Computed properties of MnAsSe2S2 (P-1)

This crystal was modelled from MnAsSe4 (C2/m) by replacing 50% of the Se by S in an ordered pattern.

VASP relaxed the cell in r2SCAN+rVV10, with PBE PAW potentials (S, Mn_pv, As, Se), a 500 eV cutoff, Gaussian smearing of 0.1 eV. A copy was also relaxed with rev-vdW-DF2 (VASP).

Computing times, on virtual CPUs of a shared Intel Xeon server
Method | k-points | One run
r2SCAN+rVV10 (VASP) | 6×6×6 | not given
rev-vdW-DF2 (VASP) | 6×6×6 | not given
mBEEF (VASP) | 6×6×6 | not given
HSE06 (VASP) | 3×3×3 | not given
HSE12s (VASP) | 3×3×3 | not given
PBEsol+DMFT (w2dynamics) | 6×6×6 | 9.6 min on 16 CPUs
One run is the wall time to compute the 12-atom cell from scratch, at fixed geometry with those k-points, plus any analysis of its bands, orbitals and charges, which differs between methods. DMFT's k-points and times are for primitive cells, which can have fewer atoms, and one run covers its bands and all the iterations of its loop.

r2SCAN+rVV10 tends to overstate a metal's moments. The formation energy's elemental references include antiferromagnetic fcc Mn and the S8 molecule. The density of states is a broadened average over interpolated bands, and can be 20% or more from the value at the Fermi level itself. The spins were started parallel, and another order may lie lower.

Triclinic, P-1 (No. 2), with a = 6.155 Å, b = 6.959 Å, c = 7.025 Å, α = 60.4°, β = 74.9°, γ = 74.6°
Mn 1a (0, 0, 0), 1c (0, 1/2, 0)
As 1b (0, 0, 1/2), 1g (0, 1/2, 1/2)
Se 2i (0.259, 0.117, 0.647), 2i (1/4, 0.632, 0.121)
S 2i (0.226, 0.619, 0.652), 2i (0.215, 0.137, 0.123)

Formation energy (eV/atom): r2SCAN+rVV10 gives −0.410, rev-vdW-DF2 gives −0.338
Spin moment per atom (μB): r2SCAN+rVV10 gives 0.39, rev-vdW-DF2 gives 0.37
Volume per atom (Å³): r2SCAN+rVV10 gives 20.77, rev-vdW-DF2 gives 20.37
Density of states within 0.4 eV of E_F (states/eV per atom): r2SCAN+rVV10 gives 0.25, rev-vdW-DF2 gives 0.35

It has no band gap in r2SCAN+rVV10, and the states at the Fermi level are mainly Se p, S p and Mn d. Dynamical mean-field theory (PBEsol+DMFT in w2dynamics; U = 6 eV and J = 0.76 eV on Mn d; a static U of 2 eV on As p and 3 eV on S p and 3 eV on Se p) describes the paramagnet at 600 K. Such results depend on U and J, and some true Mott insulators stay metals. The paramagnet is a bad metal, in which d electrons of Mn scatter too strongly to form quasiparticles, so it has no mass enhancement. It has unscreened d moments of up to 2.7 μB.

Its r2SCAN+rVV10 energy of mixing from MnAsSe4 and MnAsS4 in the C2/m structure is +7 meV/atom.